Relaxed structures: Ti2CGe

A uniaxial stress strained Ti2CGe along [0001]. Positive strain is tensile. Indices refer to the conventional cell of the ordered crystal (P63/mmc). The atoms and the rest of the lattice relaxed, so that the only stress is the imposed one.

Ti2CGe (P63/mmc), +1% uniaxial strain along [0001], relaxed in r2SCAN (VASP):
{"group": "P6_3/mmc", "cell": {"a": 3.08, "c": 13.04}, "sites": [["C", "2a", 0, 0, 0], ["Ge", "2d", "1/3", "2/3", 0.75], ["Ti", "4f", "1/3", "2/3", 0.0892]]}

Ti2CGe (P63/mmc), +1% uniaxial strain along [0001], relaxed in PBEsol (GPAW):
{"group": "P6_3/mmc", "cell": {"a": 3.046, "c": 13.02}, "sites": [["C", "2a", 0, 0, 0], ["Ge", "2d", "1/3", "2/3", 0.75], ["Ti", "4f", "1/3", "2/3", 0.0891]]}

Ti2CGe (P63/mmc), +2% uniaxial strain along [0001], relaxed in r2SCAN (VASP):
{"group": "P6_3/mmc", "cell": {"a": 3.072, "c": 13.17}, "sites": [["C", "2a", 0, 0, 0], ["Ge", "2d", "1/3", "2/3", 0.75], ["Ti", "4f", "1/3", "2/3", 0.0889]]}

Ti2CGe (P63/mmc), +2% uniaxial strain along [0001], relaxed in PBEsol (GPAW):
{"group": "P6_3/mmc", "cell": {"a": 3.039, "c": 13.149}, "sites": [["C", "2a", 0, 0, 0], ["Ge", "2d", "1/3", "2/3", 0.75], ["Ti", "4f", "1/3", "2/3", 0.0888]]}

Ti2CGe (P63/mmc), +3% uniaxial strain along [0001], relaxed in r2SCAN (VASP):
{"group": "P6_3/mmc", "cell": {"a": 3.064, "c": 13.299}, "sites": [["C", "2a", 0, 0, 0], ["Ge", "2d", "1/3", "2/3", 0.75], ["Ti", "4f", "1/3", "2/3", 0.0886]]}

Ti2CGe (P63/mmc), +3% uniaxial strain along [0001], relaxed in PBEsol (GPAW):
{"group": "P6_3/mmc", "cell": {"a": 3.032, "c": 13.278}, "sites": [["C", "2a", 0, 0, 0], ["Ge", "2d", "1/3", "2/3", 0.75], ["Ti", "4f", "1/3", "2/3", 0.0885]]}

Ti2CGe (P63/mmc), +3% uniaxial strain along [0001], other dimensions held, relaxed in r2SCAN (VASP):
{"group": "P6_3/mmc", "cell": {"a": 3.087, "c": 13.299}, "sites": [["C", "2a", 0, 0, 0], ["Ge", "2d", "1/3", "2/3", 0.75], ["Ti", "4f", "1/3", "2/3", 0.0883]]}

Ti2CGe (P63/mmc), +3% uniaxial strain along [0001], other dimensions held, relaxed in PBEsol (GPAW):
{"group": "P6_3/mmc", "cell": {"a": 3.055, "c": 13.278}, "sites": [["C", "2a", 0, 0, 0], ["Ge", "2d", "1/3", "2/3", 0.75], ["Ti", "4f", "1/3", "2/3", 0.0882]]}
